Relaxed structures: Ba3Y2S6

Shear strain was applied to Ba3Y2S6 between [100] and [001]. The strain is the decrease of the right angle between them, in hundredths of a radian. Indices refer to the conventional cell of the ordered crystal (I4/mmm). Only the atoms relaxed in the strained cells.

Ba3Y2S6 (I4/mmm), +1.12% shear strain between [100] and [001], relaxed in PBEsol (VASP):
{"group": "C2/m", "cell": {"a": 25.265, "b": 5.116, "c": 5.116, "beta": 101.04}, "sites": [["Ba", "2d", 0, 0.5, 0.5], ["Ba", "4i", 0.1751, 0.5, 0.6656], ["S", "4i", 0.0799, 0, 0.5799], ["S", "4i", 0.08, 0.5, 0.077], ["S", "4i", 0.2025, 0, 0.2071], ["Y", "4i", 0.1014, 0, 0.1005]]}

Ba3Y2S6 (I4/mmm), +2.25% shear strain between [100] and [001], relaxed in PBEsol (VASP):
{"group": "C2/m", "cell": {"a": 25.209, "b": 5.116, "c": 5.116, "beta": 100.42}, "sites": [["Ba", "2d", 0, 0.5, 0.5], ["Ba", "4i", 0.1751, 0.5, 0.6499], ["S", "4i", 0.0798, 0, 0.5775], ["S", "4i", 0.0801, 0.5, 0.0735], ["S", "4i", 0.2025, 0, 0.2172], ["Y", "4i", 0.1015, 0, 0.0975]]}

Ba3Y2S6 (I4/mmm), +3.38% shear strain between [100] and [001], relaxed in PBEsol (VASP):
{"group": "C2/m", "cell": {"a": 25.155, "b": 5.116, "c": 5.117, "beta": 99.79}, "sites": [["Ba", "2d", 0, 0.5, 0.5], ["Ba", "4i", 0.175, 0.5, 0.6434], ["S", "4i", 0.0797, 0, 0.5774], ["S", "4i", 0.0802, 0.5, 0.0712], ["S", "4i", 0.2025, 0, 0.2191], ["Y", "4i", 0.1016, 0, 0.0967]]}
